Relaxed structures: SrAuAg2

In SrAuAg2, one Ag atom in 16 (10-fold site) was replaced by Mg, Pd or Cd. All runs used one cell of 32 atoms, in which the atoms and the lattice relaxed.

SrAuAg2 (R3m), relaxed in PBEsol (VASP):
{"group": "R3m", "cell": {"a": 4.662, "c": 15.17}, "sites": [["Ag", "3a", 0, 0, 0.2038], ["Ag", "3a", 0, 0, 0.4989], ["Au", "3a", 0, 0, 0.7938], ["Sr", "3a", 0, 0, 0.0003]]}

Mg substituting for Ag (10-fold site) in SrAuAg2 (R3m), 1 in 16, relaxed in r2SCAN (VASP):
{"group": "R3m", "cell": {"a": 9.392, "c": 31.193}, "sites": [["Ag", "3a", 0, 0, 0.2543], ["Ag", "3a", 0, 0, 0.7561], ["Ag", "3a", 0, 0, 0.8976], ["Ag", "9b", 0.0007, 0.5003, 0.2477], ["Ag", "9b", 0.0015, 0.5007, 0.7455], ["Ag", "9b", 0.0038, 0.5019, 0.8979], ["Ag", "9b", 0.0041, 0.5021, 0.3985], ["Au", "3a", 0, 0, 0.1044], ["Au", "3a", 0, 0, 0.6057], ["Au", "9b", 0.0022, 0.5011, 0.6044], ["Au", "9b", 0.0081, 0.504, 0.1029], ["Mg", "3a", 0, 0, 0.4023], ["Sr", "3a", 0, 0, 0.0001], ["Sr", "3a", 0, 0, 0.5044], ["Sr", "9b", 0.1674, 0.3348, 0.8336], ["Sr", "9b", 0.1713, 0.3427, 0.3323]]}

Mg substituting for Ag (10-fold site) in SrAuAg2 (R3m), 1 in 16, relaxed in PBEsol (VASP):
{"group": "R3m", "cell": {"a": 9.315, "c": 30.597}, "sites": [["Ag", "3a", 0, 0, 0.2614], ["Ag", "3a", 0, 0, 0.7535], ["Ag", "3a", 0, 0, 0.8982], ["Ag", "9b", 0.001, 0.5005, 0.7486], ["Ag", "9b", 0.0012, 0.5006, 0.2475], ["Ag", "9b", 0.0015, 0.5007, 0.3988], ["Ag", "9b", 0.0068, 0.5034, 0.898], ["Au", "3a", 0, 0, 0.1039], ["Au", "3a", 0, 0, 0.6033], ["Au", "9b", 0.0036, 0.5018, 0.6036], ["Au", "9b", 0.0054, 0.5027, 0.1019], ["Mg", "3a", 0, 0, 0.3988], ["Sr", "3a", 0, 0, 0.0003], ["Sr", "3a", 0, 0, 0.5025], ["Sr", "9b", 0.1668, 0.3337, 0.8334], ["Sr", "9b", 0.1741, 0.3482, 0.332]]}

Pd substituting for Ag (10-fold site) in SrAuAg2 (R3m), 1 in 16, relaxed in r2SCAN (VASP):
{"group": "R3m", "cell": {"a": 9.403, "c": 30.716}, "sites": [["Ag", "3a", 0, 0, 0.103], ["Ag", "3a", 0, 0, 0.2425], ["Ag", "3a", 0, 0, 0.7516], ["Ag", "9b", 0.0011, 0.5005, 0.1022], ["Ag", "9b", 0.167, 0.3341, 0.0833], ["Ag", "9b", 0.1671, 0.3342, 0.5863], ["Ag", "9b", 0.169, 0.3381, 0.9364], ["Au", "3a", 0, 0, 0.394], ["Au", "3a", 0, 0, 0.8969], ["Au", "9b", 0, 0.5, 0.3964], ["Au", "9b", 0.1685, 0.3369, 0.2295], ["Pd", "3a", 0, 0, 0.5971], ["Sr", "3a", 0, 0, 0.0005], ["Sr", "3a", 0, 0, 0.4995], ["Sr", "9b", 0.0012, 0.5006, 0.5006], ["Sr", "9b", 0.1736, 0.3471, 0.3326]]}

Pd substituting for Ag (10-fold site) in SrAuAg2 (R3m), 1 in 16, relaxed in PBEsol (VASP):
{"group": "R3m", "cell": {"a": 9.312, "c": 30.284}, "sites": [["Ag", "3a", 0, 0, 0.1028], ["Ag", "3a", 0, 0, 0.242], ["Ag", "3a", 0, 0, 0.7518], ["Ag", "9b", 0.0016, 0.5008, 0.1016], ["Ag", "9b", 0.1668, 0.3337, 0.082], ["Ag", "9b", 0.1671, 0.3342, 0.5855], ["Ag", "9b", 0.169, 0.3381, 0.9361], ["Au", "3a", 0, 0, 0.3952], ["Au", "3a", 0, 0, 0.898], ["Au", "9b", 0.0004, 0.5002, 0.3975], ["Au", "9b", 0.1684, 0.3368, 0.2303], ["Pd", "3a", 0, 0, 0.5971], ["Sr", "3a", 0, 0, 0.0008], ["Sr", "3a", 0, 0, 0.4996], ["Sr", "9b", 0.0015, 0.5007, 0.5008], ["Sr", "9b", 0.1738, 0.3475, 0.3328]]}

Cd substituting for Ag (10-fold site) in SrAuAg2 (R3m), 1 in 16, relaxed in r2SCAN (VASP):
{"group": "R3m", "cell": {"a": 9.413, "c": 31.008}, "sites": [["Ag", "3a", 0, 0, 0.2521], ["Ag", "3a", 0, 0, 0.7498], ["Ag", "3a", 0, 0, 0.8979], ["Ag", "9b", 0.0001, 0.5001, 0.3982], ["Ag", "9b", 0.0004, 0.5002, 0.2481], ["Ag", "9b", 0.0018, 0.5009, 0.7507], ["Ag", "9b", 0.0021, 0.5011, 0.8975], ["Au", "3a", 0, 0, 0.1046], ["Au", "3a", 0, 0, 0.6043], ["Au", "9b", 0.0002, 0.5001, 0.1039], ["Au", "9b", 0.0013, 0.5006, 0.6044], ["Cd", "3a", 0, 0, 0.3956], ["Sr", "3a", 0, 0, 0.0003], ["Sr", "3a", 0, 0, 0.5015], ["Sr", "9b", 0.0001, 0.5, 0.5004], ["Sr", "9b", 0.1707, 0.3414, 0.3325]]}

Cd substituting for Ag (10-fold site) in SrAuAg2 (R3m), 1 in 16, relaxed in PBEsol (VASP):
{"group": "R3m", "cell": {"a": 9.327, "c": 30.493}, "sites": [["Ag", "3a", 0, 0, 0.1018], ["Ag", "3a", 0, 0, 0.251], ["Ag", "3a", 0, 0, 0.746], ["Ag", "9b", 0.0009, 0.5005, 0.6014], ["Ag", "9b", 0.1668, 0.3336, 0.0842], ["Ag", "9b", 0.1671, 0.3343, 0.581], ["Ag", "9b", 0.1679, 0.3358, 0.4357], ["Au", "3a", 0, 0, 0.3973], ["Au", "3a", 0, 0, 0.8963], ["Au", "9b", 0.0009, 0.5005, 0.8971], ["Au", "9b", 0.1674, 0.3347, 0.7298], ["Cd", "3a", 0, 0, 0.6054], ["Sr", "3a", 0, 0, 0.4994], ["Sr", "3a", 0, 0, 0.9999], ["Sr", "9b", 0.0097, 0.5048, 0.0011], ["Sr", "9b", 0.1669, 0.3337, 0.8331]]}
